Relaxed structures: TiO2

The amount of Y in TiO2 was varied, by putting it in place of one Ti atom in cells of 24 and 12 atoms. In each cell the atoms and the lattice relaxed.

Y substituting for Ti in TiO2 (P21/c), 12.5% Y, relaxed in PBEsol:
24
Lattice="4.0137 0.0367 5.0163 -4.8554 4.8948 0.008 -4.9173 -4.9553 -0.0152" pbc="T T T"
O -4.737 3.547 0.041
O -4.667 -1.253 0.187
O -2.844 -3.23 0.662
O -2.902 1.617 0.782
Ti -6.215 2.664 1.021
Ti -6.115 -2.265 1.067
Ti -4.061 0.236 1.416
Y 0.805 0.162 1.456
O -2.414 -0.817 1.723
O -7.136 -0.973 1.822
O -5.538 1.218 2.286
O -0.767 1.391 2.442
O -0.335 -1.334 2.727
O -4.933 -1.248 2.683
O -3.332 0.87 3.254
O 1.635 0.953 3.378
Ti -6.537 -0.307 3.568
Ti -1.752 -0.279 3.606
Ti 0.372 -2.704 3.923
Ti 0.402 2.206 3.962
O -2.919 3.395 4.205
O -2.912 -1.547 4.299
O -1.128 -3.703 4.748
O -1.078 1.114 4.85

Y substituting for Ti in TiO2 (P21/c), 25% Y, spin-polarized, relaxed in PBEsol:
12
Lattice="4.9375 0.2362 0.1096 0.2394 5.0177 -0.1651 -0.7722 -0.2111 5.1642" pbc="T T T"
O 4.955 3.801 0.087
O 2.152 1.787 0.572
Ti 3.729 2.59 0.961
Y 1.046 0.019 1.355
O 3.066 3.994 2.049
O 4.51 1.728 2.37
O 0.262 3.815 2.963
O 1.861 1.044 3.31
Ti 3.348 4.716 3.754
Ti 0.541 2.143 3.956
O 1.845 3.73 4.517
O 4.051 1.128 4.868

Y substituting for Ti in TiO2 (P21/c), 25% Y, spin-polarized, relaxed in r2SCAN:
12
Lattice="4.972 0.2354 0.098 0.2401 5.0362 -0.1755 -0.7898 -0.221 5.1909" pbc="T T T"
O 5.011 3.806 0.077
O 2.181 1.778 0.556
Ti 3.752 2.618 0.935
Y 1.06 0.028 1.347
O 3.079 3.997 2.066
O 4.552 1.76 2.344
O 0.247 3.825 2.965
O 1.852 1.035 3.322
Ti 3.32 4.714 3.774
Ti 0.531 2.134 3.977
O 1.858 3.725 4.553
O 4.062 1.118 4.863
